Relaxed structures: Sr2CoZnO2Se2

One point defect at a time was put into Sr2CoZnO2Se2: Co vacancy; Se vacancy (next to 3 Co); O interstitial. The perfect cell has 32 atoms. Its lattice was held, and the atoms relaxed.

Sr2CoZnO2Se2 (Cm), spin-polarized, relaxed in r2SCAN:
{"group": "Cm", "cell": {"a": 6.963, "b": 4.017, "c": 11.642, "beta": 90.01}, "sites": [["Co", "2a", 0.168, 0.5, 0.221], ["O", "2a", 0.1664, 0.5, 0.5564], ["O", "2a", 0.1666, 0.5, 0.0623], ["Se", "2a", 0.3333, 0, 0.7993], ["Se", "2a", 0.4993, 0.5, 0.2922], ["Sr", "2a", 0.3333, 0, 0.4942], ["Sr", "2a", 0.4999, 0.5, 0.0021], ["Zn", "2a", 0.1665, 0.5, 0.718]]}

Sr2CoZnO2Se2 (Cm), spin-polarized, relaxed in PBEsol:
{"group": "Cm", "cell": {"a": 6.866, "b": 3.96, "c": 11.495, "beta": 90.04}, "sites": [["Co", "2a", 0.1682, 0.5, 0.7773], ["O", "2a", 0.1662, 0.5, 0.9359], ["O", "2a", 0.1667, 0.5, 0.4454], ["Se", "2a", 0.3333, 0, 0.1982], ["Se", "2a", 0.4991, 0.5, 0.7111], ["Sr", "2a", 0.3339, 0, 0.5091], ["Sr", "2a", 0.4996, 0.5, 0.9956], ["Zn", "2a", 0.1665, 0.5, 0.2818]]}

A neutral Co vacancy in Sr2CoZnO2Se2 (Cm), 32-atom cell, spin-polarized, relaxed in r2SCAN:
31
Lattice="8.0331 0 0 4.0166 -6.9628 0.0008 -4.0166 0.0013 -11.6421" pbc="T T T"
Sr 0.064 -6.93 -11.61
Sr 3.953 -6.93 -11.61
Sr 2.008 -3.587 -11.564
O 2.008 -5.832 -11.263
O 6.025 -5.75 -10.842
O -0.028 -2.346 -10.842
O 4.045 -2.346 -10.842
Co 6.025 -5.863 -9.057
Co 0.047 -2.247 -9.05
Co 3.97 -2.247 -9.05
Se 6.025 -3.476 -8.286
Se 2.008 -3.416 -8.224
Se 0.097 -0.031 -8.241
Se 3.92 -0.031 -8.241
Sr 4.011 -4.64 -5.878
Sr 8.039 -4.64 -5.878
Sr 6.025 -1.155 -5.888
Sr 2.008 -1.167 -5.813
O 2.008 -5.812 -5.178
O -0.029 -2.327 -5.17
O 4.045 -2.327 -5.17
O 6.025 -5.784 -5.146
Zn 6.025 -5.793 -3.253
Zn 10.041 -5.814 -3.291
Zn 4.037 -2.327 -3.283
Zn 8.013 -2.327 -3.283
Se 3.998 -4.637 -2.351
Se 8.051 -4.637 -2.351
Se 2.008 -1.182 -2.372
Se 6.025 -1.161 -2.318
Sr 2.008 -3.472 -0.018

A neutral Co vacancy in Sr2CoZnO2Se2 (Cm), 32-atom cell, spin-polarized, relaxed in PBEsol:
31
Lattice="7.9192 0 0 3.9596 -6.8657 -0.0021 -3.9596 -0.0036 -11.4955" pbc="T T T"
Sr 0.056 -6.844 -11.445
Sr 3.904 -6.844 -11.445
Sr 1.98 -3.532 -11.398
O 1.98 -5.755 -11.082
O 5.939 -5.677 -10.713
O -0.031 -2.32 -10.701
O 3.99 -2.32 -10.701
Co 5.939 -5.753 -8.935
Co 0.026 -2.226 -8.923
Co 3.934 -2.226 -8.923
Se 5.939 -3.433 -8.201
Se 0.123 -0.042 -8.166
Se 3.836 -0.042 -8.166
Se 1.98 -3.346 -8.148
Sr 3.958 -4.577 -5.833
Sr 7.921 -4.577 -5.833
Sr 1.98 -1.155 -5.752
Sr 5.939 -1.144 -5.847
O 1.98 -5.733 -5.143
O 5.939 -5.705 -5.1
O -0.031 -2.299 -5.121
O 3.991 -2.299 -5.121
Zn 9.899 -5.736 -3.255
Zn 5.939 -5.713 -3.209
Zn 3.981 -2.298 -3.236
Zn 7.898 -2.298 -3.236
Se 3.943 -4.578 -2.298
Se 7.936 -4.578 -2.298
Se 1.98 -1.164 -2.317
Se 5.939 -1.145 -2.266
Sr 1.98 -3.425 -0.012

A neutral Se vacancy (next to 3 Co) in Sr2CoZnO2Se2 (Cm), 32-atom cell, spin-polarized, relaxed in r2SCAN (doubtful: the cell, or its vacuum, may be too small for this result):
31
Lattice="8.0331 0 0 4.0166 -6.9628 0.0008 -4.0166 0.0013 -11.6421" pbc="T T T"
Sr 8.033 -6.936 -11.466
O 0 -2.329 -10.973
O 4.017 -2.307 -10.955
O 2.045 -5.781 -10.895
O 5.989 -5.781 -10.895
Co 2.769 -5.416 -9.223
Co 5.264 -5.416 -9.223
Co 4.017 -3.026 -9.246
Co 0 -2.373 -9.123
Se 1.941 -3.443 -8.105
Se 6.092 -3.443 -8.105
Se 0 -0.132 -8.088
Sr 4.017 -4.628 -5.916
Sr 8.033 -4.592 -5.823
Sr 1.974 -1.191 -5.81
Sr 6.059 -1.191 -5.81
O 1.989 -5.818 -5.183
O 6.045 -5.818 -5.183
O 0 -2.322 -5.082
O 4.017 -2.3 -5.148
Zn 6.018 -5.802 -3.301
Zn 10.048 -5.802 -3.301
Zn 4.017 -2.321 -3.266
Zn 8.033 -2.318 -3.2
Se 4.017 -4.655 -2.357
Se 8.033 -4.656 -2.357
Se 2.006 -1.143 -2.331
Se 6.027 -1.143 -2.331
Sr 4.017 -0.028 -0.065
Sr 2.013 -3.473 -0.042
Sr 6.02 -3.473 -0.042

A neutral Se vacancy (next to 3 Co) in Sr2CoZnO2Se2 (Cm), 32-atom cell, spin-polarized, relaxed in PBEsol (doubtful: the cell, or its vacuum, may be too small for this result):
31
Lattice="7.9192 0 0 3.9596 -6.8657 -0.0021 -3.9596 -0.0036 -11.4955" pbc="T T T"
Sr -1.973 -3.443 -11.487
Sr 1.973 -3.443 -11.487
Sr 0 -0.009 -11.491
Sr 3.96 -0.01 -11.245
O 0 -2.297 -10.829
O 1.988 -5.725 -10.692
O 5.931 -5.725 -10.692
O 3.96 -2.314 -10.712
Co 2.768 -5.291 -9.075
Co 5.151 -5.291 -9.075
Co 3.96 -3.116 -9.047
Co 0 -2.286 -8.998
Se 1.869 -3.371 -8.11
Se 6.051 -3.371 -8.11
Se 0 -0.134 -8.118
Sr 3.96 -4.572 -5.861
Sr 7.919 -4.529 -5.791
Sr 1.95 -1.168 -5.804
Sr 5.969 -1.168 -5.804
O 1.961 -5.738 -5.157
O 5.959 -5.738 -5.157
O 0 -2.278 -5.066
O 3.96 -2.267 -5.129
Zn 5.933 -5.73 -3.266
Zn 9.905 -5.73 -3.266
Zn 3.96 -2.289 -3.236
Zn 7.919 -2.276 -3.177
Se 3.96 -4.595 -2.314
Se 7.919 -4.59 -2.318
Se 1.98 -1.13 -2.28
Se 5.94 -1.13 -2.28

A neutral O interstitial in Sr2CoZnO2Se2 (Cm), 32-atom cell, spin-polarized, relaxed in r2SCAN:
33
Lattice="8.0331 0 0 4.0166 -6.9628 0.0008 -4.0166 0.0013 -11.6421" pbc="T T T"
Sr 0.047 -6.915 -11.578
Sr 4.083 -6.902 -11.575
Sr -1.974 -3.462 -11.554
O 2.066 -5.704 -10.939
O 0.014 -2.256 -10.889
O 4.015 -2.303 -10.933
O 6.102 -5.784 -10.805
Co 2.101 -5.689 -9.113
Co 4.036 -2.325 -9.107
Co 5.889 -5.66 -8.958
Co 0.014 -2.25 -9.043
Se 3.969 -6.923 -8.202
Se 2.017 -3.417 -8.216
Se 6.024 -3.369 -8.201
Se 4.534 -0.219 -8.225
O 7.086 -6.344 -7.566
Sr 7.996 -4.629 -5.856
Sr 2.043 -1.03 -5.856
Sr 3.985 -4.552 -5.831
Sr 6.106 -1.139 -5.679
O 1.999 -5.747 -5.104
O 0.089 -2.3 -5.097
O 4.023 -2.237 -5.092
O 5.952 -5.694 -5.03
Zn 6.001 -5.727 -3.168
Zn 10.037 -5.732 -3.226
Zn 8.124 -2.297 -3.22
Zn 4.017 -2.249 -3.213
Se 3.99 -4.566 -2.254
Se 8.049 -4.595 -2.259
Se 6.071 -1.107 -2.306
Se 2.037 -1.093 -2.243
Sr 6.021 -3.407 0

A neutral O interstitial in Sr2CoZnO2Se2 (Cm), 32-atom cell, spin-polarized, relaxed in PBEsol:
33
Lattice="7.9192 0 0 3.9596 -6.8657 -0.0021 -3.9596 -0.0036 -11.4955" pbc="T T T"
Sr 1.968 -3.361 -11.463
Sr 0.039 -6.821 -11.408
Sr 4.015 -6.81 -11.41
Sr 5.961 -3.413 -11.383
O 2.028 -5.631 -10.799
O 3.951 -2.27 -10.788
O 0.003 -2.227 -10.724
O 5.997 -5.701 -10.649
Co 2.09 -5.625 -8.994
Co 3.989 -2.305 -8.978
Co 0.013 -2.219 -8.904
Co 5.766 -5.578 -8.832
Se 4.511 -0.248 -8.177
Se 3.908 -6.838 -8.127
Se 1.985 -3.383 -8.15
Se 5.938 -3.33 -8.125
O 7.001 -6.238 -7.515
Sr 7.892 -4.56 -5.81
Sr 3.93 -4.488 -5.801
Sr 2.025 -1.019 -5.824
Sr 6.022 -1.124 -5.613
O 1.976 -5.666 -5.06
O 5.87 -5.618 -4.993
O 0.1 -2.264 -5.049
O 3.967 -2.212 -5.044
Zn 9.895 -5.65 -3.181
Zn 8.014 -2.263 -3.172
Zn 3.958 -2.223 -3.165
Zn 5.915 -5.649 -3.131
Se 5.987 -1.093 -2.255
Se 3.932 -4.504 -2.196
Se 7.931 -4.531 -2.206
Se 2.011 -1.076 -2.183
